Monoclinic Cs2HgSnS4 from first principles

The starting structure is a calculated one from the Open Quantum Materials Database.

Structure relaxed by r2SCAN in our DFT code. Also run on that structure: the hybrid HSE06 (our DFT code). Relaxed separately: PBEsol (our DFT code).

Computing times, on virtual CPUs of a shared AMD EPYC server
Method | k-points | One run
r2SCAN (our DFT code) | 4×4×5 | 95 s on 1 CPU
PBEsol (our DFT code) | 4×4×5 | 41 s on 1 CPU
LAK (VASP) | 4×4×5 | not given
HSE06 (our DFT code) | 3×3×3 | 82 s on 1 CPU
TPSSh (VASP) | 3×3×3 | not given
One run is the wall time to compute the 8-atom cell from scratch, at fixed geometry with those k-points, plus any analysis of its bands, orbitals and charges, which differs between methods.

Spin-orbit coupling is left out of the properties listed below, though the crystal holds Hg. The formation energy's elemental references include the S8 molecule.

The crystal is monoclinic (C2). Its primitive cell in JSON:
{"lattice_angstrom": [[5.3559, -4.4142, 0.0498], [5.3559, 4.4142, 0.0498], [-5.0161, 0.0, 5.5119]], "species": ["S", "S", "S", "S", "Sn", "Cs", "Cs", "Hg"], "fractional": [[0.6737, 0.6089, 0.4159], [0.3911, 0.3263, 0.5841], [0.0408, 0.3902, 0.8647], [0.6098, 0.9592, 0.1353], [0.699, 0.301, 0.5], [0.0109, 0.9891, 0.0], [0.1874, 0.8126, 0.5], [0.5157, 0.4843, 0.0]]}

Sn has 4 S at 2.37 to 2.47 Å; Hg has 4 S at 2.38 to 3.01 Å.

Property | r2SCAN | HSE06 | PBEsol
Band gap (eV) | 2.27 | 2.85 | 1.68
Formation energy (eV/atom) | −0.923 | n/a | −0.786
Volume per atom (Å³) | 32.85 | n/a | 31.46
Mean static permittivity | 10.0 | n/a | 12.5
Bulk modulus (GPa) | n/a | n/a | 24
Harmonic-mean electron mass (m_e) | 0.433 | n/a | 0.375

In r2SCAN the valence edge is mainly S p. AK13 in the program VASP disagrees on the harmonic-mean electron mass, giving 0.975 m_e.

At 0 K, r2SCAN finds no imaginary vibration at the zone centre.